Relaxed structures: HfSnS2Se2

One point defect at a time was put into strained HfSnS2Se2: S vacancy; Se vacancy. The perfect cell has 24 atoms. Its lattice was held, and the atoms relaxed.

HfSnS2Se2 (P2/m), under +0.5% of biaxial strain in the (100) plane, relaxed in PBE+D3(BJ):
{"group": "P2/m", "cell": {"a": 5.898, "b": 3.713, "c": 6.588, "beta": 93.27}, "sites": [["Hf", "1a", 0, 0, 0], ["S", "2n", 0.2411, 0.5, 0.1671], ["Se", "2m", 0.2721, 0, 0.6796], ["Sn", "1f", 0, 0.5, 0.5]]}

A neutral S vacancy in HfSnS2Se2 (P2/m), under +0.5% of biaxial strain in the (100) plane, 24-atom cell, relaxed in PBE+D3(BJ):
23
Lattice="0 6.2542 -5.8859 0 6.922 5.8908 7.4257 -0.3339 -5.8883" pbc="T T T"
S 5.364 7.356 -7.382
Hf 7.114 6.416 -6.114
Sn 5.565 3.017 -5.805
Hf 0.076 6.213 -5.768
Hf 3.636 6.213 -5.768
Sn 5.574 9.605 -5.803
S 5.611 5.299 -4.464
S 5.527 11.887 -4.461
S 1.856 5.148 -4.399
Se 3.677 1.716 -4.293
Se 3.668 8.431 -4.249
Se 0.005 11.045 -1.577
Se 3.708 11.045 -1.577
Se 0.019 4.475 -1.528
Se 3.693 4.475 -1.528
S 5.775 7.69 -1.493
S 1.856 0.952 -1.443
S 1.856 7.441 -1.304
Hf 4.024 6.75 -0.225
Sn 1.856 3.083 -0.129
Sn 1.856 9.799 -0.059
Se 0.045 2.177 1.637
Se 0.036 8.638 1.598

A neutral Se vacancy in HfSnS2Se2 (P2/m), under +0.5% of biaxial strain in the (100) plane, 24-atom cell, relaxed in PBE+D3(BJ):
23
Lattice="0 6.2542 -5.8859 0 6.922 5.8908 7.4257 -0.3339 -5.8883" pbc="T T T"
Se 7.374 4.065 -7.426
S 5.594 7.345 -7.234
Sn 5.488 3.034 -5.855
Hf 3.659 6.189 -5.915
Sn 5.436 9.358 -5.659
S 1.791 5.162 -4.607
S 5.673 11.729 -4.599
Se 3.573 1.904 -4.403
S 5.522 5.239 -4.414
Se 3.562 8.386 -4.185
Se 7.388 2.017 -4.11
Se 3.876 11.153 -1.746
Se 3.834 4.35 -1.548
S 1.835 7.288 -1.501
S 1.793 1.063 -1.379
S 5.622 7.635 -1.352
Sn 1.798 9.793 -0.357
Sn 1.86 3.363 0.011
Hf 3.713 6.616 -0.012
Hf 0.011 6.573 0.132
Hf 0.02 0.324 0.251
S 1.899 5.593 1.508
Se 0.017 8.756 1.637
